Relaxed structures: Nb3Ga

In Nb3Ga, every Ga atom was replaced by In or Au. Each began in the structure of Nb3Ga, and the atoms and the lattice relaxed within its symmetry.

Nb3Ga (Pm-3n), relaxed in PBE+rVV10L (VASP):
{"group": "Pm-3n", "cell": {"a": 5.161}, "sites": [["Ga", "2a", 0, 0, 0], ["Nb", "6c", 0, 0.5, 0.25]]}

Nb3Ga (Pm-3n), relaxed in rSCAN (VASP):
{"group": "Pm-3n", "cell": {"a": 5.179}, "sites": [["Ga", "2a", 0, 0, 0], ["Nb", "6c", 0, 0.5, 0.25]]}

Nb3Au (Pm-3n), relaxed in PBE+rVV10L (VASP):
{"group": "Pm-3n", "cell": {"a": 5.213}, "sites": [["Au", "2a", 0, 0, 0], ["Nb", "6c", 0, 0.5, 0.25]]}

Nb3Au (Pm-3n), relaxed in rSCAN (VASP):
{"group": "Pm-3n", "cell": {"a": 5.235}, "sites": [["Au", "2a", 0, 0, 0], ["Nb", "6c", 0, 0.5, 0.25]]}

Nb3Au (Pm-3n), held on the lattice of Nb3Ga, relaxed in PBEsol (our DFT code):
{"group": "Pm-3n", "cell": {"a": 5.122}, "sites": [["Au", "2a", 0, 0, 0], ["Nb", "6c", 0, 0.5, 0.25]]}
